Relaxed structures: ScAlN2

In ScAlN2, every Al atom was replaced by B or Ga. Each began in the structure of ScAlN2, and the atoms and the lattice relaxed within its symmetry.

ScGaN2 (R-3m), held on the lattice of ScAlN2, relaxed in PBEsol (VASP):
{"group": "R-3m", "cell": {"a": 3.033, "c": 14.697}, "sites": [["Ga", "3a", 0, 0, 0], ["N", "6c", 0, 0, 0.2535], ["Sc", "3b", 0, 0, 0.5]]}
